Relaxed structures: GaAl3AsSb3

Biaxial strain was applied to GaAl3AsSb3 in the (10-10) plane. Positive strain is tensile. Indices refer to the conventional cell of the ordered crystal (P3m1). The atoms and the rest of the lattice relaxed, so that the only stress is the imposed one.

GaAl3AsSb3 (P3m1), relaxed in PBEsol (VASP):
{"group": "P3m1", "cell": {"a": 4.264, "c": 14.058}, "sites": [["Al", "1a", 0, 0, 0.254], ["Al", "1c", "2/3", "1/3", 0.5119], ["Al", "1c", "2/3", "1/3", 0.9964], ["As", "1c", "2/3", "1/3", 0.6881], ["Ga", "1a", 0, 0, 0.7402], ["Sb", "1a", 0, 0, 0.4437], ["Sb", "1a", 0, 0, 0.9294], ["Sb", "1c", "2/3", "1/3", 0.1864]]}

GaAl3AsSb3 (P3m1), -1% biaxial strain in the (10-10) plane, relaxed in PBEsol (VASP):
{"group": "Cm", "cell": {"a": 7.439, "b": 4.221, "c": 13.918, "beta": 90.0}, "sites": [["Al", "2a", 0.1664, 0.5, 0.004], ["Al", "2a", 0.1666, 0.5, 0.4884], ["Al", "2a", 0.4999, 0.5, 0.7463], ["As", "2a", 0.1688, 0.5, 0.3114], ["Ga", "2a", 0.0009, 0, 0.2602], ["Sb", "2a", 0.1689, 0.5, 0.8133], ["Sb", "2a", 0.4975, 0.5, 0.0703], ["Sb", "2a", 0.4976, 0.5, 0.556]]}

GaAl3AsSb3 (P3m1), -1% biaxial strain in the (10-10) plane, relaxed in r2SCAN (VASP):
{"group": "Cm", "cell": {"a": 7.45, "b": 4.232, "c": 13.95, "beta": 90.0}, "sites": [["Al", "2a", 0.1665, 0.5, 0.0038], ["Al", "2a", 0.1665, 0.5, 0.4886], ["Al", "2a", 0.4999, 0.5, 0.7463], ["As", "2a", 0.1685, 0.5, 0.3123], ["Ga", "2a", 0.001, 0, 0.2597], ["Sb", "2a", 0.1686, 0.5, 0.8132], ["Sb", "2a", 0.4978, 0.5, 0.0699], ["Sb", "2a", 0.4979, 0.5, 0.5561]]}

GaAl3AsSb3 (P3m1), +1% biaxial strain in the (10-10) plane, relaxed in PBEsol (VASP):
{"group": "Cm", "cell": {"a": 7.336, "b": 4.307, "c": 14.199, "beta": 90.01}, "sites": [["Al", "2a", 0.3333, 0, 0.0033], ["Al", "2a", 0.3333, 0, 0.4879], ["Al", "2a", 0.4998, 0.5, 0.7457], ["As", "2a", 0.3353, 0, 0.3123], ["Ga", "2a", 0.0009, 0, 0.2595], ["Sb", "2a", 0.3353, 0, 0.8138], ["Sb", "2a", 0.4978, 0.5, 0.5565], ["Sb", "2a", 0.4978, 0.5, 0.0708]]}

GaAl3AsSb3 (P3m1), +1% biaxial strain in the (10-10) plane, relaxed in r2SCAN (VASP):
{"group": "Cm", "cell": {"a": 7.358, "b": 4.317, "c": 14.232, "beta": 90.01}, "sites": [["Al", "2a", 0.0002, 0, 0.2542], ["Al", "2a", 0.1666, 0.5, 0.9968], ["Al", "2a", 0.1667, 0.5, 0.5118], ["As", "2a", 0.1651, 0.5, 0.6869], ["Ga", "2a", 0.4993, 0.5, 0.7408], ["Sb", "2a", 0.0019, 0, 0.9297], ["Sb", "2a", 0.002, 0, 0.4435], ["Sb", "2a", 0.1648, 0.5, 0.1865]]}

GaAl3AsSb3 (P3m1), +2% biaxial strain in the (10-10) plane, relaxed in PBEsol (VASP):
{"group": "Cm", "cell": {"a": 7.29, "b": 4.349, "c": 14.339, "beta": 90.02}, "sites": [["Al", "2a", 0.3332, 0, 0.4878], ["Al", "2a", 0.3332, 0, 0.003], ["Al", "2a", 0.4996, 0.5, 0.7454], ["As", "2a", 0.337, 0, 0.3128], ["Ga", "2a", 0.0016, 0, 0.2593], ["Sb", "2a", 0.3372, 0, 0.8139], ["Sb", "2a", 0.4957, 0.5, 0.5567], ["Sb", "2a", 0.4957, 0.5, 0.0709]]}

GaAl3AsSb3 (P3m1), +2% biaxial strain in the (10-10) plane, relaxed in r2SCAN (VASP):
{"group": "Cm", "cell": {"a": 7.316, "b": 4.36, "c": 14.373, "beta": 90.03}, "sites": [["Al", "2a", 0.3331, 0, 0.4881], ["Al", "2a", 0.3334, 0, 0.0029], ["Al", "2a", 0.4996, 0.5, 0.7456], ["As", "2a", 0.3365, 0, 0.3135], ["Ga", "2a", 0.0015, 0, 0.259], ["Sb", "2a", 0.3369, 0, 0.8137], ["Sb", "2a", 0.496, 0.5, 0.5566], ["Sb", "2a", 0.4962, 0.5, 0.0704]]}

GaAl3AsSb3 (P3m1), +2% biaxial strain in the (10-10) plane, other dimensions held, relaxed in PBEsol (VASP):
{"group": "Cm", "cell": {"a": 7.386, "b": 4.349, "c": 14.339, "beta": 90.0}, "sites": [["Al", "2a", 0.3332, 0, 0.5119], ["Al", "2a", 0.3334, 0, 0.9968], ["Al", "2a", 0.4998, 0.5, 0.2543], ["As", "2a", 0.3354, 0, 0.6872], ["Ga", "2a", 0.0009, 0, 0.7407], ["Sb", "2a", 0.3357, 0, 0.1864], ["Sb", "2a", 0.4974, 0.5, 0.4435], ["Sb", "2a", 0.4976, 0.5, 0.9295]]}

GaAl3AsSb3 (P3m1), +2% biaxial strain in the (10-10) plane, other dimensions held, relaxed in r2SCAN (VASP):
{"group": "Cm", "cell": {"a": 7.403, "b": 4.36, "c": 14.373, "beta": 90.0}, "sites": [["Al", "2a", 0.0001, 0, 0.2542], ["Al", "2a", 0.3332, 0, 0.5116], ["Al", "2a", 0.3335, 0, 0.9969], ["As", "2a", 0.3348, 0, 0.6865], ["Ga", "2a", 0.0005, 0, 0.741], ["Sb", "2a", 0.3358, 0, 0.1866], ["Sb", "2a", 0.4976, 0.5, 0.4435], ["Sb", "2a", 0.4978, 0.5, 0.93]]}
